Relaxed structures: FeSi2

The crystal structure of FeSi2 was changed from Cmce to C2/m, fluorite, AlB2 type or MoSi2 type. The composition was held, and the atoms and the lattice relaxed within each structure's symmetry.

FeSi2 (Cmce), relaxed in r2SCAN (our DFT code):
{"group": "Cmce", "cell": {"a": 9.814, "b": 7.704, "c": 7.755}, "sites": [["Fe", "8d", 0.2168, 0, 0], ["Fe", "8f", 0, 0.1931, 0.1878], ["Si", "16g", 0.1267, 0.0444, 0.727], ["Si", "16g", 0.1282, 0.2265, 0.4506]]}

FeSi2 (Cmce), relaxed in TM (VASP):
{"group": "Cmce", "cell": {"a": 9.729, "b": 7.703, "c": 7.738}, "sites": [["Fe", "8d", 0.2146, 0, 0], ["Fe", "8f", 0, 0.1906, 0.1849], ["Si", "16g", 0.1266, 0.0466, 0.7254], ["Si", "16g", 0.1289, 0.2254, 0.4475]]}

FeSi2 (Cmce), relaxed in HISS (our DFT code):
{"group": "Cmce", "cell": {"a": 9.733, "b": 7.596, "c": 7.684}, "sites": [["Fe", "8d", 0.2159, 0, 0], ["Fe", "8f", 0, 0.1933, 0.1842], ["Si", "16g", 0.1271, 0.0434, 0.7274], ["Si", "16g", 0.1283, 0.2271, 0.4493]]}

FeSi2 (Cmce), relaxed in LDA (CP2K):
{"group": "Cmce", "cell": {"a": 9.726, "b": 7.646, "c": 7.687}, "sites": [["Fe", "8d", 0.2163, 0, 0], ["Fe", "8f", 0, 0.1926, 0.1876], ["Si", "16g", 0.1265, 0.0442, 0.7272], ["Si", "16g", 0.1282, 0.2265, 0.4505]]}

FeSi2 (C2/m), relaxed in r2SCAN (our DFT code):
{"group": "C2/m", "cell": {"a": 8.366, "b": 2.808, "c": 7.029, "beta": 119.02}, "sites": [["Fe", "4i", 0.1513, 0, 0.1968], ["Si", "4i", 0.1041, 0.5, 0.8978], ["Si", "4i", 0.1485, 0, 0.5389]]}

FeSi2 (C2/m), relaxed in PBEsol (our DFT code):
{"group": "C2/m", "cell": {"a": 8.357, "b": 2.812, "c": 6.957, "beta": 118.69}, "sites": [["Fe", "4i", 0.1504, 0, 0.1957], ["Si", "4i", 0.1038, 0.5, 0.8933], ["Si", "4i", 0.149, 0, 0.541]]}

FeSi2 (C2/m), relaxed in r2SCAN+rVV10 (our DFT code):
{"group": "C2/m", "cell": {"a": 8.355, "b": 2.802, "c": 7.013, "beta": 118.99}, "sites": [["Fe", "4i", 0.1512, 0, 0.1967], ["Si", "4i", 0.104, 0.5, 0.8972], ["Si", "4i", 0.1484, 0, 0.539]]}

FeSi2 (C2/m), relaxed in TM (VASP):
{"group": "C2/m", "cell": {"a": 8.378, "b": 2.779, "c": 6.973, "beta": 118.89}, "sites": [["Fe", "4i", 0.1506, 0, 0.1958], ["Si", "4i", 0.1037, 0.5, 0.8919], ["Si", "4i", 0.1473, 0, 0.5378]]}

FeSi2 (C2/m), relaxed in HISS (our DFT code):
{"group": "C2/m", "cell": {"a": 8.271, "b": 2.765, "c": 6.97, "beta": 119.15}, "sites": [["Fe", "4i", 0.1528, 0, 0.1966], ["Si", "4i", 0.1004, 0.5, 0.8964], ["Si", "4i", 0.1488, 0, 0.5401]]}

FeSi2 (C2/m), relaxed in LDA (CP2K):
{"group": "C2/m", "cell": {"a": 8.277, "b": 2.809, "c": 6.904, "beta": 118.66}, "sites": [["Fe", "4i", 0.1503, 0, 0.1956], ["Si", "4i", 0.1038, 0.5, 0.8944], ["Si", "4i", 0.1496, 0, 0.5421]]}

FeSi2 (Fm-3m), unstable to distortion according to a learned potential, relaxed in r2SCAN+rVV10 (our DFT code):
{"group": "Fm-3m", "cell": {"a": 5.335}, "sites": [["Fe", "4a", 0, 0, 0], ["Si", "8c", 0.25, 0.25, 0.25]]}

FeSi2 (Fm-3m), unstable to distortion according to a learned potential, relaxed in TM (VASP):
{"group": "Fm-3m", "cell": {"a": 5.332}, "sites": [["Fe", "4a", 0, 0, 0], ["Si", "8c", 0.25, 0.25, 0.25]]}

FeSi2 (Fm-3m), unstable to distortion according to a learned potential, relaxed in HISS (our DFT code):
{"group": "Fm-3m", "cell": {"a": 5.289}, "sites": [["Fe", "4a", 0, 0, 0], ["Si", "8c", 0.25, 0.25, 0.25]]}

FeSi2 (P6/mmm), spin-polarized, unstable to distortion according to a learned potential, relaxed in r2SCAN (our DFT code):
{"group": "P6/mmm", "cell": {"a": 4.28, "c": 2.46}, "sites": [["Fe", "1a", 0, 0, 0], ["Si", "2d", "1/3", "2/3", 0.5]]}

FeSi2 (P6/mmm), spin-polarized, unstable to distortion according to a learned potential, relaxed in PBEsol (our DFT code):
{"group": "P6/mmm", "cell": {"a": 4.217, "c": 2.459}, "sites": [["Fe", "1a", 0, 0, 0], ["Si", "2d", "1/3", "2/3", 0.5]]}

FeSi2 (P6/mmm), spin-polarized, unstable to distortion according to a learned potential, relaxed in r2SCAN+rVV10 (our DFT code):
{"group": "P6/mmm", "cell": {"a": 4.27, "c": 2.456}, "sites": [["Fe", "1a", 0, 0, 0], ["Si", "2d", "1/3", "2/3", 0.5]]}

FeSi2 (P6/mmm), spin-polarized, unstable to distortion according to a learned potential, relaxed in TM (VASP):
{"group": "P6/mmm", "cell": {"a": 4.216, "c": 2.448}, "sites": [["Fe", "1a", 0, 0, 0], ["Si", "2d", "1/3", "2/3", 0.5]]}

FeSi2 (P6/mmm), spin-polarized, unstable to distortion according to a learned potential, relaxed in HISS (our DFT code):
{"group": "P6/mmm", "cell": {"a": 4.378, "c": 2.472}, "sites": [["Fe", "1a", 0, 0, 0], ["Si", "2d", "1/3", "2/3", 0.5]]}

FeSi2 (P6/mmm), spin-polarized, unstable to distortion according to a learned potential, relaxed in LDA (CP2K):
{"group": "P6/mmm", "cell": {"a": 4.194, "c": 2.438}, "sites": [["Fe", "1a", 0, 0, 0], ["Si", "2d", "1/3", "2/3", 0.5]]}

FeSi2 (I4/mmm), spin-polarized, unstable to distortion according to a learned potential, relaxed in r2SCAN (our DFT code):
{"group": "I4/mmm", "cell": {"a": 3.149, "c": 7.242}, "sites": [["Fe", "2a", 0, 0, 0], ["Si", "4e", 0, 0, 0.3345]]}

FeSi2 (I4/mmm), spin-polarized, unstable to distortion according to a learned potential, relaxed in PBEsol (our DFT code):
{"group": "I4/mmm", "cell": {"a": 3.096, "c": 7.172}, "sites": [["Fe", "2a", 0, 0, 0], ["Si", "4e", 0, 0, 0.3365]]}

FeSi2 (I4/mmm), spin-polarized, unstable to distortion according to a learned potential, relaxed in r2SCAN+rVV10 (our DFT code):
{"group": "I4/mmm", "cell": {"a": 3.141, "c": 7.233}, "sites": [["Fe", "2a", 0, 0, 0], ["Si", "4e", 0, 0, 0.3345]]}

FeSi2 (I4/mmm), spin-polarized, unstable to distortion according to a learned potential, relaxed in TM (VASP):
{"group": "I4/mmm", "cell": {"a": 3.087, "c": 7.175}, "sites": [["Fe", "2a", 0, 0, 0], ["Si", "4e", 0, 0, 0.3362]]}

FeSi2 (I4/mmm), spin-polarized, unstable to distortion according to a learned potential, relaxed in HISS (our DFT code):
{"group": "I4/mmm", "cell": {"a": 3.162, "c": 7.229}, "sites": [["Fe", "2a", 0, 0, 0], ["Si", "4e", 0, 0, 0.3354]]}
